Relaxed structures: CdZnS2

The amount of I in CdZnS2 was varied, by putting it in place of one S atom (next to 1 Cd and 3 Zn) in cells of 36, 16 and 8 atoms. In each cell the atoms and the lattice relaxed.

I substituting for S (next to 1 Cd and 3 Zn) in CdZnS2 (P3m1), 5.56% I, relaxed in PBEsol (VASP):
{"group": "R3m", "cell": {"a": 11.984, "c": 19.746}, "sites": [["Cd", "3a", 0, 0, 0.187], ["Cd", "3a", 0, 0, 0.496], ["Cd", "3a", 0, 0, 0.8315], ["Cd", "18c", 0.0028, 0.3353, 0.1637], ["I", "3a", 0, 0, 0.039], ["S", "3a", 0, 0, 0.3673], ["S", "3a", 0, 0, 0.7028], ["S", "9b", 0.2182, 0.4364, 0.8825], ["S", "9b", 0.2207, 0.1103, 0.548], ["S", "9b", 0.2214, 0.4428, 0.5468], ["S", "18c", 0.0046, 0.3334, 0.3691], ["Zn", "9b", 0.2032, 0.4064, 0.6614], ["Zn", "9b", 0.2199, 0.1099, 0.6664], ["Zn", "9b", 0.2219, 0.4437, 0.0006]]}

I substituting for S (next to 1 Cd and 3 Zn) in CdZnS2 (P3m1), 12.5% I, relaxed in PBEsol (VASP):
16
Lattice="-2.0288 -3.5024 6.624 2.0187 3.5082 6.624 -8.1204 0.0146 0.006" pbc="T T T"
S -6.07 1.148 2.377
S -2.049 1.183 2.384
Cd -0.015 0.009 3.317
Cd -4.046 0.001 3.354
S -4.024 0.029 5.888
S -0.049 0.028 5.893
Zn -2.042 1.179 6.601
Zn -7.693 -2.083 6.745
Zn -6.09 0.693 6.745
Zn -4.488 -2.083 6.761
S -6.058 1.18 9.001
S -2.083 1.202 8.952
Cd -0.031 0.018 9.693
Cd -4.053 0.001 9.978
S -4.066 -0.031 12.512
I -0.016 0.009 12.554

I substituting for S (next to 1 Cd and 3 Zn) in CdZnS2 (P3m1), 25% I, relaxed in PBEsol (VASP):
8
Lattice="4.0463 0 0 -2.0231 -3.5042 0 0 0 -14.2849" pbc="T T T"
Zn 0 -2.336 -13.707
S 0 -2.336 -11.366
Cd 0 0 -10.408
S 0 0 -7.873
Zn 0 -2.336 -7.256
S 0 -2.336 -4.91
Cd 0 0 -4.035
I 0 0 -1.1
